Computed properties of Zr2TaTiSi4 (Pm)

Zr2TaTiSi4 was derived from ZrTiSi2 (Pmn21; itself made from TiSi by substitution) by making a 1 + 1 superlattice of Ti and Ta (001) planes (on the ordered crystal's own axes).

GPAW relaxed the cell in PBE, with GPAW's PBE PAW data sets, plane waves to 550 eV, Gaussian smearing of 0.1 eV. A copy was also relaxed with the machine-learned potential PET-MAD-S 1.6.

Computing times, on virtual CPUs of a shared server
Method | k-points | One run
PBE (GPAW) | 10×7×6 | 2.9 min on 8 CPUs
r2SCAN (VASP) | 10×7×6 | not given
PET-MAD-S 1.6 | n/a | under 1 s on 1 CPU
One run is the wall time to compute the 8-atom cell from scratch, at fixed geometry with those k-points, plus any analysis of its bands, orbitals and charges, which differs between methods.

The density of states is a broadened average over interpolated bands, and can be 20% or more from the value at the Fermi level itself.

The crystal is monoclinic (Pm). Its primitive cell in fractional coordinates:
a, b, c = 3.754, 5.179, 6.754 Å; α, β, γ = 89.91°, 90°, 90°
Si 0 0.1358 0.7825
Si 0.5 0.86 0.6921
Si 0.5 0.6438 0.2206
Si 0 0.3588 0.3037
Ta 0.5 0.3746 0.5744
Ti 0 0.8733 0.4276
Zr 0 0.626 0.924
Zr 0.5 0.1276 0.0751

Formation energy (eV/atom): PBE gives −0.768, PET-MAD-S 1.6 gives −0.813
Volume per atom (Å³): PBE gives 16.41, PET-MAD-S 1.6 gives 16.21
Bulk modulus (GPa): PET-MAD-S 1.6 gives 146
Density of states within 0.4 eV of E_F (states/eV per atom): PBE gives 0.41

It has no band gap in PBE, and the states at the Fermi level are mainly Ti d, Zr d and Ta d.

At 0 K, PET-MAD-S 1.6 finds no imaginary vibration in a supercell of 64 atoms.